Relaxed structures: Mg4ZnGa

Films of Mg4ZnGa with (110) faces were cut to different thicknesses. Each has the bulk's composition, and bare surfaces. The in-plane lattice was held at the bulk's, and all atoms relaxed.

Mg4ZnGa (P4/mmm), relaxed in r2SCAN:
{"group": "P4/mmm", "cell": {"a": 3.228, "c": 11.288}, "sites": [["Ga", "1d", 0.5, 0.5, 0.5], ["Mg", "2g", 0, 0, 0.3459], ["Mg", "2h", 0.5, 0.5, 0.1499], ["Zn", "1a", 0, 0, 0]]}

Mg4ZnGa (P4/mmm), relaxed in PBEsol:
{"group": "P4/mmm", "cell": {"a": 3.224, "c": 11.282}, "sites": [["Ga", "1d", 0.5, 0.5, 0.5], ["Mg", "2g", 0, 0, 0.345], ["Mg", "2h", 0.5, 0.5, 0.1496], ["Zn", "1a", 0, 0, 0]]}

Mg4ZnGa (P4/mmm), relaxed in r2SCAN+rVV10:
{"group": "P4/mmm", "cell": {"a": 3.216, "c": 11.274}, "sites": [["Ga", "1d", 0.5, 0.5, 0.5], ["Mg", "2g", 0, 0, 0.3458], ["Mg", "2h", 0.5, 0.5, 0.1499], ["Zn", "1a", 0, 0, 0]]}

The (110) surface of Mg4ZnGa (P4/mmm), 4.6 Å film, relaxed in r2SCAN:
12
Lattice="11.2806 0 0 0 4.5665 0 0 0 15.2909" pbc="T T F"
Ga 5.64 0 6.315
Mg 1.826 0 6.526
Mg 9.455 0 6.526
Mg 4.007 2.283 6.526
Mg 7.274 2.283 6.526
Zn 0 2.283 6.807
Zn 0 0 8.484
Mg 4.007 0 8.765
Mg 7.274 0 8.765
Mg 1.826 2.283 8.765
Mg 9.455 2.283 8.765
Ga 5.64 2.283 8.976

The (110) surface of Mg4ZnGa (P4/mmm), 4.6 Å film, relaxed in PBEsol:
12
Lattice="11.2808 0 0 0 4.5602 0 0 0 15.2909" pbc="T T F"
Ga 5.64 0 6.37
Mg 1.839 0 6.51
Mg 9.441 0 6.51
Mg 3.995 2.28 6.495
Mg 7.286 2.28 6.495
Zn 0 2.28 6.829
Zn 0 0 8.462
Mg 3.995 0 8.796
Mg 7.286 0 8.796
Mg 1.839 2.28 8.781
Mg 9.441 2.28 8.781
Ga 5.64 2.28 8.921

The (110) surface of Mg4ZnGa (P4/mmm), 4.6 Å film, relaxed in r2SCAN+rVV10:
12
Lattice="11.2656 0 0 0 4.5499 0 0 0 15.2909" pbc="T T F"
Ga 5.633 0 6.34
Mg 1.805 0 6.508
Mg 9.461 0 6.508
Mg 3.989 2.275 6.517
Mg 7.276 2.275 6.517
Zn 0 2.275 6.801
Zn 0 0 8.49
Mg 3.989 0 8.773
Mg 7.276 0 8.773
Mg 1.805 2.275 8.783
Mg 9.461 2.275 8.783
Ga 5.633 2.275 8.951

The (110) surface of Mg4ZnGa (P4/mmm), 6.9 Å film, relaxed in r2SCAN:
18
Lattice="11.2806 0 0 0 4.5665 0 0 0 17.5818" pbc="T T F"
Ga 5.64 0 6.25
Mg 1.606 0 6.497
Mg 9.675 0 6.497
Zn 0 2.283 6.504
Mg 3.971 2.283 6.459
Mg 7.31 2.283 6.459
Zn 0 0 8.791
Mg 3.938 0 8.791
Mg 7.343 0 8.791
Mg 1.696 2.283 8.791
Ga 5.64 2.283 8.791
Mg 9.584 2.283 8.791
Mg 1.606 0 11.085
Mg 9.675 0 11.085
Zn 0 2.283 11.078
Mg 3.971 2.283 11.122
Mg 7.31 2.283 11.122
Ga 5.64 0 11.332

The (110) surface of Mg4ZnGa (P4/mmm), 6.9 Å film, relaxed in PBEsol:
18
Lattice="11.2808 0 0 0 4.5602 0 0 0 17.5818" pbc="T T F"
Ga 5.64 0 6.33
Mg 1.612 0 6.492
Mg 9.668 0 6.492
Zn 0 2.28 6.524
Mg 3.942 2.28 6.455
Mg 7.339 2.28 6.455
Zn 0 0 8.791
Mg 3.908 0 8.791
Mg 7.373 0 8.791
Mg 1.702 2.28 8.791
Ga 5.64 2.28 8.791
Mg 9.579 2.28 8.791
Mg 1.612 0 11.09
Mg 9.668 0 11.09
Zn 0 2.28 11.058
Mg 3.942 2.28 11.126
Mg 7.339 2.28 11.126
Ga 5.64 0 11.252

The (110) surface of Mg4ZnGa (P4/mmm), 6.9 Å film, relaxed in r2SCAN+rVV10:
18
Lattice="11.2656 0 0 0 4.5499 0 0 0 17.5818" pbc="T T F"
Ga 5.633 0 6.271
Mg 1.606 0 6.495
Mg 9.659 0 6.495
Zn 0 2.275 6.528
Mg 3.966 2.275 6.453
Mg 7.3 2.275 6.453
Zn 0 0 8.791
Mg 3.932 0 8.791
Mg 7.334 0 8.791
Mg 1.704 2.275 8.791
Ga 5.633 2.275 8.791
Mg 9.562 2.275 8.791
Mg 1.606 0 11.087
Mg 9.659 0 11.087
Zn 0 2.275 11.053
Mg 3.966 2.275 11.129
Mg 7.3 2.275 11.129
Ga 5.633 0 11.311

The (110) surface of Mg4ZnGa (P4/mmm), 9.2 Å film, relaxed in r2SCAN:
24
Lattice="11.2806 0 0 0 4.5665 0 0 0 19.8727" pbc="T T F"
Zn 0 2.283 6.321
Mg 1.602 0 6.449
Mg 9.678 0 6.449
Ga 5.64 0 6.508
Mg 3.927 2.283 6.504
Mg 7.354 2.283 6.504
Mg 1.631 2.283 8.727
Mg 9.65 2.283 8.727
Zn 0 0 8.827
Mg 3.826 0 8.786
Mg 7.454 0 8.786
Ga 5.64 2.283 8.823
Ga 5.64 0 11.05
Zn 0 2.283 11.046
Mg 1.631 0 11.146
Mg 9.65 0 11.146
Mg 3.826 2.283 11.087
Mg 7.454 2.283 11.087
Mg 3.927 0 13.369
Mg 7.354 0 13.369
Mg 1.602 2.283 13.424
Ga 5.64 2.283 13.365
Mg 9.678 2.283 13.424
Zn 0 0 13.551

The (110) surface of Mg4ZnGa (P4/mmm), 9.2 Å film, relaxed in PBEsol:
24
Lattice="11.2808 0 0 0 4.5602 0 0 0 19.8727" pbc="T T F"
Mg 1.62 0 6.446
Mg 9.661 0 6.446
Zn 0 2.28 6.377
Ga 5.64 0 6.531
Mg 3.911 2.28 6.494
Mg 7.37 2.28 6.494
Mg 1.641 2.28 8.748
Mg 9.64 2.28 8.748
Zn 0 0 8.808
Mg 3.827 0 8.796
Mg 7.454 0 8.796
Ga 5.64 2.28 8.809
Mg 1.641 0 11.125
Ga 5.64 0 11.064
Mg 9.64 0 11.125
Zn 0 2.28 11.065
Mg 3.827 2.28 11.076
Mg 7.454 2.28 11.076
Ga 5.64 2.28 13.342
Mg 3.911 0 13.378
Mg 7.37 0 13.378
Mg 1.62 2.28 13.427
Mg 9.661 2.28 13.427
Zn 0 0 13.496

The (110) surface of Mg4ZnGa (P4/mmm), 9.2 Å film, relaxed in r2SCAN+rVV10:
24
Lattice="11.2656 0 0 0 4.5499 0 0 0 19.8727" pbc="T T F"
Mg 1.606 0 6.447
Mg 9.66 0 6.447
Zn 0 2.275 6.369
Ga 5.633 0 6.521
Mg 3.92 2.275 6.499
Mg 7.346 2.275 6.499
Mg 1.634 2.275 8.74
Mg 9.632 2.275 8.74
Zn 0 0 8.817
Mg 3.823 0 8.788
Mg 7.443 0 8.788
Ga 5.633 2.275 8.821
Mg 1.634 0 11.132
Ga 5.633 0 11.052
Mg 9.632 0 11.132
Zn 0 2.275 11.056
Mg 3.823 2.275 11.085
Mg 7.443 2.275 11.085
Mg 3.92 0 13.373
Mg 7.346 0 13.373
Mg 1.606 2.275 13.426
Ga 5.633 2.275 13.352
Mg 9.66 2.275 13.426
Zn 0 0 13.504

The (110) surface of Mg4ZnGa (P4/mmm), 11.5 Å film, relaxed in r2SCAN:
30
Lattice="11.2806 0 0 0 4.5665 0 0 0 22.1636" pbc="T T F"
Ga 5.64 0 6.436
Mg 1.599 0 6.486
Mg 9.682 0 6.486
Zn 0 2.283 6.469
Mg 3.922 2.283 6.481
Mg 7.359 2.283 6.481
Mg 3.869 0 8.747
Mg 7.411 0 8.747
Zn 0 0 8.816
Mg 1.659 2.283 8.756
Ga 5.64 2.283 8.794
Mg 9.621 2.283 8.756
Mg 1.667 0 11.082
Ga 5.64 0 11.082
Mg 9.614 0 11.082
Zn 0 2.283 11.082
Mg 3.862 2.283 11.082
Mg 7.419 2.283 11.082
Zn 0 0 13.348
Mg 3.869 0 13.416
Mg 7.411 0 13.416
Mg 1.659 2.283 13.408
Ga 5.64 2.283 13.37
Mg 9.621 2.283 13.408
Mg 1.599 0 15.677
Ga 5.64 0 15.728
Mg 9.682 0 15.677
Zn 0 2.283 15.694
Mg 3.922 2.283 15.682
Mg 7.359 2.283 15.682

The (110) surface of Mg4ZnGa (P4/mmm), 11.5 Å film, relaxed in PBEsol:
30
Lattice="11.2808 0 0 0 4.5602 0 0 0 22.1636" pbc="T T F"
Mg 1.596 0 6.477
Ga 5.64 0 6.525
Mg 9.685 0 6.477
Zn 0 2.28 6.474
Mg 3.872 2.28 6.491
Mg 7.408 2.28 6.491
Zn 0 0 8.811
Mg 3.827 0 8.768
Mg 7.454 0 8.768
Mg 1.646 2.28 8.765
Ga 5.64 2.28 8.789
Mg 9.635 2.28 8.765
Mg 1.647 0 11.082
Ga 5.64 0 11.082
Mg 9.633 0 11.082
Zn 0 2.28 11.082
Mg 3.84 2.28 11.082
Mg 7.441 2.28 11.082
Zn 0 0 13.353
Mg 3.827 0 13.395
Mg 7.454 0 13.395
Mg 1.646 2.28 13.398
Ga 5.64 2.28 13.375
Mg 9.635 2.28 13.398
Ga 5.64 0 15.638
Mg 1.596 0 15.687
Mg 9.685 0 15.687
Zn 0 2.28 15.69
Mg 3.872 2.28 15.673
Mg 7.408 2.28 15.673

The (110) surface of Mg4ZnGa (P4/mmm), 11.5 Å film, relaxed in r2SCAN+rVV10:
30
Lattice="11.2656 0 0 0 4.5499 0 0 0 22.1636" pbc="T T F"
Mg 1.597 0 6.482
Ga 5.633 0 6.46
Mg 9.669 0 6.482
Zn 0 2.275 6.492
Mg 3.912 2.275 6.483
Mg 7.354 2.275 6.483
Zn 0 0 8.814
Mg 3.856 0 8.755
Mg 7.41 0 8.755
Mg 1.656 2.275 8.764
Ga 5.633 2.275 8.798
Mg 9.61 2.275 8.764
Mg 1.657 0 11.082
Ga 5.633 0 11.082
Mg 9.608 0 11.082
Zn 0 2.275 11.082
Mg 3.853 2.275 11.082
Mg 7.413 2.275 11.082
Zn 0 0 13.35
Mg 3.856 0 13.408
Mg 7.41 0 13.408
Mg 1.656 2.275 13.4
Ga 5.633 2.275 13.366
Mg 9.61 2.275 13.4
Mg 1.597 0 15.682
Ga 5.633 0 15.703
Mg 9.669 0 15.682
Zn 0 2.275 15.672
Mg 3.912 2.275 15.681
Mg 7.354 2.275 15.681
